Relaxed structures: FeNi6

Films of FeNi6 with (100) faces were cut to different thicknesses. Each has the bulk's composition, and bare surfaces. Indices refer to the conventional cell of the ordered crystal (C2/m). On the cubic axes of the simpler crystal in which Fe and Ni aren't told apart, (100) is of the type {221}. The in-plane lattice was held at the bulk's, and all atoms relaxed.

The (100) surface of FeNi6 (C2/m), 4.1 Å film, spin-polarized, relaxed in PBE (VASP):
7
Lattice="2.4935 0 0 0 7.4912 0 0 0 16.5482" pbc="T T F"
Ni 1.247 0.858 6.628
Ni 0 2.893 7.133
Ni 1.247 4.981 7.679
Fe 0 7.076 8.274
Ni 1.247 1.679 8.869
Ni 0 3.768 9.415
Ni 1.247 5.803 9.92

The (100) surface of FeNi6 (C2/m), 8.2 Å film, spin-polarized, relaxed in PBE (VASP):
14
Lattice="2.4935 0 0 0 7.4912 0 0 0 20.669" pbc="T T F"
Ni 1.247 0.88 6.606
Ni 0 2.914 7.149
Ni 1.247 4.969 7.708
Fe 0 7.049 8.23
Ni 1.247 1.66 8.866
Ni 0 3.771 9.478
Ni 1.247 5.843 10.037
Ni 0 0.402 10.632
Ni 1.247 2.475 11.191
Ni 0 4.586 11.803
Fe 1.247 6.688 12.439
Ni 0 1.276 12.961
Ni 1.247 3.332 13.52
Ni 0 5.365 14.063

The (100) surface of FeNi6 (C2/m), 12.4 Å film, spin-polarized, relaxed in PBE (VASP):
21
Lattice="2.4935 0 0 0 7.4912 0 0 0 24.7899" pbc="T T F"
Ni 1.247 0.878 6.614
Ni 0 2.919 7.148
Ni 1.247 4.97 7.705
Fe 0 7.044 8.236
Ni 1.247 1.663 8.863
Ni 0 3.769 9.475
Ni 1.247 5.839 10.042
Ni 0 0.417 10.624
Ni 1.247 2.487 11.205
Ni 0 4.567 11.816
Fe 1.247 6.661 12.395
Ni 0 1.263 12.973
Ni 1.247 3.343 13.585
Ni 0 5.413 14.166
Ni 1.247 7.483 14.748
Ni 0 2.062 15.315
Ni 1.247 4.168 15.927
Fe 0 6.278 16.554
Ni 1.247 0.86 17.085
Ni 0 2.912 17.642
Ni 1.247 4.952 18.175
